Relaxed structures: Ba3SnS5

One point defect at a time was put into Ba3SnS5: S vacancy (6-fold site); Ba vacancy (8-fold site). The perfect cell has 36 atoms. Its lattice was held, and the atoms relaxed.

Ba3SnS5 (I4/mcm), relaxed in PBEsol (VASP):
{"group": "I4/mcm", "cell": {"a": 8.358, "c": 14.371}, "sites": [["Ba", "4a", 0, 0, 0.25], ["Ba", "8h", 0.1603, 0.3397, 0.5], ["S", "4c", 0, 0, 0], ["S", "16l", 0.1554, 0.3446, 0.1465], ["Sn", "4b", 0, 0.5, 0.25]]}

A neutral S vacancy (6-fold site) in Ba3SnS5 (I4/mcm), 36-atom cell, relaxed in PBEsol (VASP):
35
Lattice="-4.1789 4.1789 7.1857 4.1789 -4.1789 7.1857 8.3578 8.3578 0" pbc="T T T"
S 4.211 4.193 0.049
S 8.343 8.325 0.049
S 7.159 5.378 2.074
S 1.397 2.782 2.353
Ba 4.335 4.221 3.47
Ba 8.316 8.202 3.47
Sn 3.865 0.314 3.814
S 5.456 7.081 4.973
S 7.124 2.854 5.085
S -1.432 3.042 5.108
S 9.682 5.412 5.085
S 1.137 5.611 5.108
S 0.17 0.028 6.679
S 4.151 4.009 6.679
Ba 7.019 5.517 7.043
Ba 2.875 -1.415 7.235
Ba 5.594 1.304 7.235
Ba 1.323 2.856 7.174
Ba -1.357 5.536 7.25
Ba 2.862 6.912 7.204
Ba 5.625 9.675 7.204
Ba 9.696 2.841 7.255
S 2.933 1.246 9.19
S 5.571 6.966 9.234
S -1.198 2.843 9.339
S 6.978 2.972 9.272
S 1.336 5.377 9.339
S 9.564 5.558 9.272
Sn 4.289 8.247 10.749
Sn 4.158 0.021 10.804
Sn 8.275 4.262 10.771
Ba 0.023 0.166 11.073
Ba 4.012 4.156 11.073
S 1.2 2.979 12.355
S 7.045 5.492 12.351

A neutral Ba vacancy (8-fold site) in Ba3SnS5 (I4/mcm), 36-atom cell, spin-polarized, relaxed in PBEsol (VASP):
{"group": "Amm2", "cell": {"a": 11.82, "b": 14.371, "c": 11.82}, "sites": [["Ba", "2a", 0, 0, 0.0866], ["Ba", "2a", 0, 0, 0.4079], ["Ba", "2b", 0.5, 0, 0.8891], ["Ba", "4c", 0.1653, 0, 0.749], ["Ba", "4c", 0.3429, 0, 0.2479], ["Ba", "8f", 0.2602, 0.2365, 0.5017], ["S", "4c", 0.2433, 0, 0.4957], ["S", "4c", 0.2524, 0, 0.9984], ["S", "4d", 0, 0.1439, 0.5948], ["S", "4d", 0, 0.1467, 0.9036], ["S", "4e", 0.5, 0.1357, 0.4059], ["S", "4e", 0.5, 0.1473, 0.0908], ["S", "8f", 0.1532, 0.1429, 0.2454], ["S", "8f", 0.3382, 0.1567, 0.7648], ["Sn", "4d", 0, 0.2494, 0.2486], ["Sn", "4e", 0.5, 0.2454, 0.2548]]}
